Relaxed structures: Sc2Pd4ZnIn

In Sc2Pd4ZnIn, one In atom in 4 was replaced by Ag or Sn. All runs used one cell of 32 atoms, in which the atoms and the lattice relaxed.

Sc2Pd4ZnIn (R-3m), relaxed in HSE06:
{"group": "R-3m", "cell": {"a": 4.556, "c": 22.402}, "sites": [["In", "3b", 0, 0, 0.5], ["Pd", "6c", 0, 0, 0.1208], ["Pd", "6c", 0, 0, 0.3729], ["Sc", "6c", 0, 0, 0.2516], ["Zn", "3a", 0, 0, 0]]}

Sc2Pd4ZnIn (R-3m), relaxed in HSEsol:
{"group": "R-3m", "cell": {"a": 4.507, "c": 22.161}, "sites": [["In", "3b", 0, 0, 0.5], ["Pd", "6c", 0, 0, 0.1207], ["Pd", "6c", 0, 0, 0.3728], ["Sc", "6c", 0, 0, 0.2516], ["Zn", "3a", 0, 0, 0]]}

Ag substituting for In in Sc2Pd4ZnIn (R-3m), 1 in 4, relaxed in r2SCAN:
{"group": "R-3m", "cell": {"a": 9.069, "c": 22.251}, "sites": [["Ag", "3b", 0, 0, 0.5], ["In", "9d", 0, 0.5, 0.5], ["Pd", "6c", 0, 0, 0.12], ["Pd", "6c", 0, 0, 0.3719], ["Pd", "18h", 0.0019, 0.501, 0.6276], ["Pd", "18h", 0.0029, 0.5014, 0.8796], ["Sc", "6c", 0, 0, 0.252], ["Sc", "18h", 0.0045, 0.5022, 0.2505], ["Zn", "3a", 0, 0, 0], ["Zn", "9e", 0, 0.5, 0]]}

Ag substituting for In in Sc2Pd4ZnIn (R-3m), 1 in 4, relaxed in PBEsol:
{"group": "R-3m", "cell": {"a": 9.002, "c": 22.085}, "sites": [["Ag", "3a", 0, 0, 0], ["In", "9e", 0, 0.5, 0], ["Pd", "6c", 0, 0, 0.128], ["Pd", "6c", 0, 0, 0.3799], ["Pd", "18h", 0.0018, 0.5009, 0.1276], ["Pd", "18h", 0.0025, 0.5012, 0.3794], ["Sc", "6c", 0, 0, 0.2481], ["Sc", "18h", 0.0048, 0.5024, 0.7504], ["Zn", "3b", 0, 0, 0.5], ["Zn", "9d", 0, 0.5, 0.5]]}

Ag substituting for In in Sc2Pd4ZnIn (R-3m), 1 in 4, relaxed in HSE06:
{"group": "R-3m", "cell": {"a": 9.103, "c": 22.323}, "sites": [["Ag", "3a", 0, 0, 0], ["In", "9e", 0, 0.5, 0], ["Pd", "6c", 0, 0, 0.1281], ["Pd", "6c", 0, 0, 0.3795], ["Pd", "18h", 0.0018, 0.5009, 0.1274], ["Pd", "18h", 0.0037, 0.5018, 0.3794], ["Sc", "6c", 0, 0, 0.2482], ["Sc", "18h", 0.0043, 0.5021, 0.7503], ["Zn", "3b", 0, 0, 0.5], ["Zn", "9d", 0, 0.5, 0.5]]}

Sn substituting for In in Sc2Pd4ZnIn (R-3m), 1 in 4, relaxed in r2SCAN:
{"group": "R-3m", "cell": {"a": 9.08, "c": 22.339}, "sites": [["In", "9d", 0, 0.5, 0.5], ["Pd", "6c", 0, 0, 0.1202], ["Pd", "6c", 0, 0, 0.3723], ["Pd", "18h", 0, 0.5, 0.6274], ["Pd", "18h", 0.0004, 0.5002, 0.1206], ["Sc", "6c", 0, 0, 0.2517], ["Sc", "18h", 0.0002, 0.5001, 0.7481], ["Sn", "3b", 0, 0, 0.5], ["Zn", "3a", 0, 0, 0], ["Zn", "9e", 0, 0.5, 0]]}

Sn substituting for In in Sc2Pd4ZnIn (R-3m), 1 in 4, relaxed in PBEsol:
{"group": "R-3m", "cell": {"a": 9.015, "c": 22.174}, "sites": [["In", "9d", 0, 0.5, 0.5], ["Pd", "6c", 0, 0, 0.1204], ["Pd", "6c", 0, 0, 0.3725], ["Pd", "18h", 0.0001, 0.5001, 0.3727], ["Pd", "18h", 0.0007, 0.5003, 0.1207], ["Sc", "6c", 0, 0, 0.2516], ["Sc", "18h", 0.0004, 0.5002, 0.7481], ["Sn", "3b", 0, 0, 0.5], ["Zn", "3a", 0, 0, 0], ["Zn", "9e", 0, 0.5, 0]]}

Sn substituting for In in Sc2Pd4ZnIn (R-3m), 1 in 4, relaxed in HSE06:
{"group": "R-3m", "cell": {"a": 9.107, "c": 22.41}, "sites": [["In", "9e", 0, 0.5, 0], ["Pd", "6c", 0, 0, 0.1274], ["Pd", "6c", 0, 0, 0.3795], ["Pd", "18h", 0.0002, 0.5001, 0.1272], ["Pd", "18h", 0.0009, 0.5005, 0.6212], ["Sc", "6c", 0, 0, 0.2484], ["Sc", "18h", 0.0001, 0.5, 0.7517], ["Sn", "3a", 0, 0, 0], ["Zn", "3b", 0, 0, 0.5], ["Zn", "9d", 0, 0.5, 0.5]]}

Sn substituting for In in Sc2Pd4ZnIn (R-3m), 1 in 4, relaxed in HSEsol:
{"group": "R-3m", "cell": {"a": 9.009, "c": 22.172}, "sites": [["In", "9e", 0, 0.5, 0], ["Pd", "6c", 0, 0, 0.1275], ["Pd", "6c", 0, 0, 0.3796], ["Pd", "18h", 0.0001, 0.5001, 0.1272], ["Pd", "18h", 0.0008, 0.5004, 0.6209], ["Sc", "6c", 0, 0, 0.2484], ["Sc", "18h", 0.0001, 0.5001, 0.2483], ["Sn", "3a", 0, 0, 0], ["Zn", "3b", 0, 0, 0.5], ["Zn", "9d", 0, 0.5, 0.5]]}
